Relaxed structures: NiTa2O6

In NiTa2O6, one Ta atom in 8 was replaced by Na, Ag or Cd. All runs used one cell of 36 atoms, in which the atoms and the lattice relaxed.

Na substituting for Ta in NiTa2O6 (P42/mnm), 1 in 8, spin-polarized, relaxed in r2SCAN:
36
Lattice="-4.6343 4.6345 0.0195 -4.7226 -4.7228 -0.0339 4.6918 0.0957 9.0742" pbc="T T T"
O -6.081 3.18 0.017
O -0.966 0.982 1.249
O -3.646 3.665 1.266
O -3.842 -0.947 1.417
O -5.635 0.837 1.498
Ta -2.313 2.315 1.533
Ta -2.395 -2.375 1.633
Na -0.003 -0.006 2.934
O -3.291 1.334 2.937
O -6.115 -1.489 3.032
Ta -4.684 -0.047 2.984
O -3.248 -3.17 3.097
O -1.552 -1.482 3.06
Ni -2.361 -2.327 4.515
O -3.786 -0.899 4.532
O -5.561 0.875 4.511
Ni -2.293 2.344 4.639
O 1.042 -0.989 4.704
O -0.999 1.049 4.728
Ta 0.031 0.026 5.887
O -1.429 -1.418 6.002
Ta -4.66 0.016 6.042
O 1.473 1.486 6.039
O -3.209 1.427 6.079
O -1.308 3.326 6.165
O -0.903 -3.716 7.541
Ta -2.348 -2.311 7.545
O -3.743 -0.871 7.55
O 0.924 -0.861 7.537
O -0.853 0.915 7.581
Ta -2.288 2.389 7.654
O -1.42 -1.386 8.957
Ni -4.654 0.012 9.049
Ni 0.001 0.045 9.004
O 1.442 1.48 8.99
O -3.208 1.46 9.061

Ag substituting for Ta in NiTa2O6 (P42/mnm), 1 in 8, spin-polarized, relaxed in r2SCAN:
36
Lattice="-4.7028 4.7028 0 -4.7247 -4.7247 0 4.7138 0.011 9.073" pbc="T T T"
O -3.264 -3.264 0.005
O -1.46 -1.46 0.005
Ni 0 0 0.022
Ta -2.362 -2.362 1.544
O -0.948 0.948 1.492
Ta -2.351 2.351 1.545
O -3.755 3.755 1.492
O -3.771 -0.953 1.554
O -5.656 0.932 1.554
O -6.123 -1.42 2.967
Ta -4.714 -0.011 2.991
Ag 0 0 3.036
O -3.305 1.398 2.967
O -3.224 -3.224 3.078
O -1.5 -1.5 3.078
Ni -2.362 -2.362 4.541
O -3.82 -0.905 4.537
O -5.608 0.883 4.537
Ni -2.351 2.351 4.529
O 0.957 -0.957 4.607
O -0.957 0.957 4.607
O -1.432 -1.432 6.045
Ta 0 0 6.01
O 1.432 1.432 6.045
Ta -4.714 -0.011 6.062
O -3.307 1.396 6.109
O -1.396 3.307 6.109
O -0.961 -3.764 7.506
O -3.764 -0.961 7.506
O 0.944 -0.944 7.485
O -0.944 0.944 7.485
Ta -2.362 -2.362 7.55
Ta -2.351 2.351 7.553
O -1.459 -1.459 9.053
Ni 0 0 9.055
O 1.459 1.459 9.053

Ag substituting for Ta in NiTa2O6 (P42/mnm), 1 in 8, spin-polarized, relaxed in PBEsol (doubtful):
36
Lattice="-4.6648 4.6648 0 -4.7292 -4.7292 0 4.697 0.0322 9.0179" pbc="T T T"
O -3.276 -3.276 0.013
O -1.453 -1.453 0.013
O -0.937 0.937 1.333
O -3.727 3.727 1.333
O -3.773 -0.957 1.52
O -5.621 0.892 1.52
Ta -2.332 2.332 1.518
Ta -2.365 -2.365 1.588
O -6.112 -1.447 2.955
Ta -4.697 -0.032 2.952
Ag 0 0 2.996
O -3.282 1.383 2.955
O -3.215 -3.215 3.09
O -1.514 -1.514 3.09
Ni -2.365 -2.365 4.525
O -3.796 -0.933 4.519
O -5.598 0.869 4.519
O 1.004 -1.004 4.626
O -1.004 1.004 4.626
Ni -2.332 2.332 4.554
Ta 0 0 5.92
O -1.439 -1.439 6.019
Ta -4.697 -0.032 6.01
O 1.439 1.439 6.019
O -3.296 1.369 6.077
O -1.369 3.296 6.077
O -0.944 -3.786 7.539
Ta -2.365 -2.365 7.513
O -3.786 -0.944 7.539
O 0.924 -0.924 7.453
O -0.924 0.924 7.453
Ta -2.332 2.332 7.54
O -1.444 -1.444 8.979
Ni -4.697 -0.032 8.997
Ni 0 0 8.979
O 1.444 1.444 8.979

Cd substituting for Ta in NiTa2O6 (P42/mnm), 1 in 8, spin-polarized, relaxed in r2SCAN:
36
Lattice="-4.6682 4.6682 0 -4.7408 -4.7408 0 4.7045 0.0363 9.1072" pbc="T T T"
O -3.272 -3.272 0.017
O -1.469 -1.469 0.017
O -0.965 0.965 1.259
O -3.703 3.703 1.259
O -3.782 -0.959 1.537
O -5.627 0.886 1.537
Ta -2.334 2.334 1.518
Ta -2.37 -2.37 1.61
O -6.123 -1.455 2.972
Ta -4.705 -0.036 2.992
Cd 0 0 2.988
O -3.286 1.383 2.972
O -3.214 -3.214 3.115
O -1.527 -1.527 3.115
Ni -2.37 -2.37 4.569
O -3.816 -0.925 4.56
O -5.593 0.853 4.56
Ni -2.334 2.334 4.657
O 1.01 -1.01 4.75
O -1.01 1.01 4.75
Ta 0 0 5.996
O -1.456 -1.456 6.064
Ta -4.705 -0.036 6.063
O 1.456 1.456 6.064
O -3.3 1.369 6.162
O -1.369 3.3 6.162
O -0.942 -3.799 7.598
Ta -2.37 -2.37 7.606
O -3.799 -0.942 7.598
O 0.921 -0.921 7.563
O -0.921 0.921 7.563
Ta -2.334 2.334 7.643
O -1.453 -1.453 9.034
O 1.453 1.453 9.034
Ni -4.705 -0.036 9.06
Ni 0 0 9.073

Cd substituting for Ta in NiTa2O6 (P42/mnm), 1 in 8, spin-polarized, relaxed in PBEsol:
36
Lattice="-4.6587 4.6587 0 -4.7318 -4.7318 0 4.6953 0.0366 9.0574" pbc="T T T"
O -3.273 -3.273 0.017
O -1.458 -1.458 0.017
O -0.964 0.964 1.25
O -3.694 3.694 1.25
O -3.779 -0.953 1.507
O -5.612 0.88 1.507
Ta -2.329 2.329 1.517
Ta -2.366 -2.366 1.592
O -6.111 -1.452 2.971
Ta -4.695 -0.037 2.972
Cd 0 0 2.977
O -3.28 1.379 2.971
O -3.208 -3.208 3.103
O -1.524 -1.524 3.103
Ni -2.366 -2.366 4.547
O -3.799 -0.933 4.531
O -5.591 0.86 4.531
Ni -2.329 2.329 4.629
O 1.019 -1.019 4.732
O -1.019 1.019 4.732
O -1.454 -1.454 6.024
Ta -4.695 -0.037 6.033
Ta 0 0 5.955
O 1.454 1.454 6.024
O -3.291 1.368 6.122
O -1.368 3.291 6.122
O 0.911 -0.911 7.54
O -0.911 0.911 7.54
O -0.94 -3.791 7.556
Ta -2.366 -2.366 7.564
O -3.791 -0.94 7.556
Ta -2.329 2.329 7.59
O -1.441 -1.441 8.985
Ni -4.695 -0.037 9.009
Ni 0 0 9.028
O 1.441 1.441 8.985
